Relaxed structures: Sc3InAlN5

In Sc3InAlN5, every Al atom was replaced by B, Ga or Y. Each began in the structure of Sc3InAlN5, and the atoms and the lattice relaxed within its symmetry.

Sc3InAlN5 (Imm2), relaxed in r2SCAN:
{"group": "Imm2", "cell": {"a": 3.145, "b": 4.493, "c": 15.657}, "sites": [["Al", "2a", 0, 0, 0.4021], ["In", "2a", 0, 0, 0.8009], ["N", "2b", 0, 0.5, 0.1941], ["N", "2b", 0, 0.5, 0.4032], ["N", "2b", 0, 0.5, 0.6019], ["N", "2b", 0, 0.5, 0.8104], ["N", "2b", 0, 0.5, 0.9926], ["Sc", "2a", 0, 0, 0.2012], ["Sc", "2a", 0, 0, 0.5969], ["Sc", "2a", 0, 0, 0.9966]]}

Sc3InAlN5 (Imm2), relaxed in r2SCAN+SOC:
{"group": "Imm2", "cell": {"a": 3.145, "b": 4.493, "c": 15.656}, "sites": [["Al", "2a", 0, 0, 0.4021], ["In", "2a", 0, 0, 0.8009], ["N", "2b", 0, 0.5, 0.1941], ["N", "2b", 0, 0.5, 0.4032], ["N", "2b", 0, 0.5, 0.6019], ["N", "2b", 0, 0.5, 0.8104], ["N", "2b", 0, 0.5, 0.9926], ["Sc", "2a", 0, 0, 0.2013], ["Sc", "2a", 0, 0, 0.5969], ["Sc", "2a", 0, 0, 0.9966]]}

Sc3InAlN5 (Imm2), relaxed in HSE06:
{"group": "Imm2", "cell": {"a": 3.138, "b": 4.482, "c": 15.614}, "sites": [["Al", "2a", 0, 0, 0.402], ["In", "2a", 0, 0, 0.8011], ["N", "2b", 0, 0.5, 0.1942], ["N", "2b", 0, 0.5, 0.4032], ["N", "2b", 0, 0.5, 0.6018], ["N", "2b", 0, 0.5, 0.81], ["N", "2b", 0, 0.5, 0.9927], ["Sc", "2a", 0, 0, 0.2014], ["Sc", "2a", 0, 0, 0.597], ["Sc", "2a", 0, 0, 0.9966]]}

Sc3InAlN5 (Imm2), relaxed in PBE0:
{"group": "Imm2", "cell": {"a": 3.138, "b": 4.482, "c": 15.613}, "sites": [["Al", "2a", 0, 0, 0.402], ["In", "2a", 0, 0, 0.8011], ["N", "2b", 0, 0.5, 0.1943], ["N", "2b", 0, 0.5, 0.4032], ["N", "2b", 0, 0.5, 0.6018], ["N", "2b", 0, 0.5, 0.8099], ["N", "2b", 0, 0.5, 0.9927], ["Sc", "2a", 0, 0, 0.2014], ["Sc", "2a", 0, 0, 0.597], ["Sc", "2a", 0, 0, 0.9966]]}

Sc3InBN5 (Imm2), unstable to distortion according to a learned potential, relaxed in PBEsol:
{"group": "Imm2", "cell": {"a": 3.11, "b": 4.192, "c": 17.193}, "sites": [["B", "2a", 0, 0, 0.4406], ["In", "2a", 0, 0, 0.8165], ["N", "2b", 0, 0.5, 0.1834], ["N", "2b", 0, 0.5, 0.4086], ["N", "2b", 0, 0.5, 0.5854], ["N", "2b", 0, 0.5, 0.7818], ["N", "2b", 0, 0.5, 0.9717], ["Sc", "2a", 0, 0, 0.2043], ["Sc", "2a", 0, 0, 0.6083], ["Sc", "2a", 0, 0, 0.9995]]}

Sc3InBN5 (Imm2), unstable to distortion according to a learned potential, relaxed in r2SCAN+SOC:
{"group": "Imm2", "cell": {"a": 3.125, "b": 4.213, "c": 17.342}, "sites": [["B", "2a", 0, 0, 0.4406], ["In", "2a", 0, 0, 0.8165], ["N", "2b", 0, 0.5, 0.1836], ["N", "2b", 0, 0.5, 0.4078], ["N", "2b", 0, 0.5, 0.5846], ["N", "2b", 0, 0.5, 0.7817], ["N", "2b", 0, 0.5, 0.9721], ["Sc", "2a", 0, 0, 0.2049], ["Sc", "2a", 0, 0, 0.6091], ["Sc", "2a", 0, 0, 0.9992]]}

Sc3InGaN5 (Imm2), relaxed in r2SCAN:
{"group": "Imm2", "cell": {"a": 3.175, "b": 4.52, "c": 15.704}, "sites": [["Ga", "2a", 0, 0, 0.4023], ["In", "2a", 0, 0, 0.8007], ["N", "2b", 0, 0.5, 0.1944], ["N", "2b", 0, 0.5, 0.4028], ["N", "2b", 0, 0.5, 0.6015], ["N", "2b", 0, 0.5, 0.8071], ["N", "2b", 0, 0.5, 0.9962], ["Sc", "2a", 0, 0, 0.2006], ["Sc", "2a", 0, 0, 0.5977], ["Sc", "2a", 0, 0, 0.9967]]}

Sc3InGaN5 (Imm2), relaxed in r2SCAN+SOC:
{"group": "Imm2", "cell": {"a": 3.175, "b": 4.52, "c": 15.703}, "sites": [["Ga", "2a", 0, 0, 0.4023], ["In", "2a", 0, 0, 0.8007], ["N", "2b", 0, 0.5, 0.1944], ["N", "2b", 0, 0.5, 0.4028], ["N", "2b", 0, 0.5, 0.6015], ["N", "2b", 0, 0.5, 0.8071], ["N", "2b", 0, 0.5, 0.9962], ["Sc", "2a", 0, 0, 0.2006], ["Sc", "2a", 0, 0, 0.5977], ["Sc", "2a", 0, 0, 0.9967]]}

Sc3InYN5 (Imm2), relaxed in r2SCAN+SOC:
{"group": "Imm2", "cell": {"a": 3.262, "b": 4.625, "c": 16.309}, "sites": [["In", "2a", 0, 0, 0.7971], ["N", "2b", 0, 0.5, 0.0059], ["N", "2b", 0, 0.5, 0.1958], ["N", "2b", 0, 0.5, 0.4069], ["N", "2b", 0, 0.5, 0.6007], ["N", "2b", 0, 0.5, 0.7925], ["Sc", "2a", 0, 0, 0.0038], ["Sc", "2a", 0, 0, 0.1967], ["Sc", "2a", 0, 0, 0.601], ["Y", "2a", 0, 0, 0.3995]]}

Sc3InYN5 (Imm2), relaxed in PBE0:
{"group": "Imm2", "cell": {"a": 3.252, "b": 4.614, "c": 16.262}, "sites": [["In", "2a", 0, 0, 0.7972], ["N", "2b", 0, 0.5, 0.0058], ["N", "2b", 0, 0.5, 0.1959], ["N", "2b", 0, 0.5, 0.4066], ["N", "2b", 0, 0.5, 0.6006], ["N", "2b", 0, 0.5, 0.7926], ["Sc", "2a", 0, 0, 0.0037], ["Sc", "2a", 0, 0, 0.1969], ["Sc", "2a", 0, 0, 0.6011], ["Y", "2a", 0, 0, 0.3995]]}
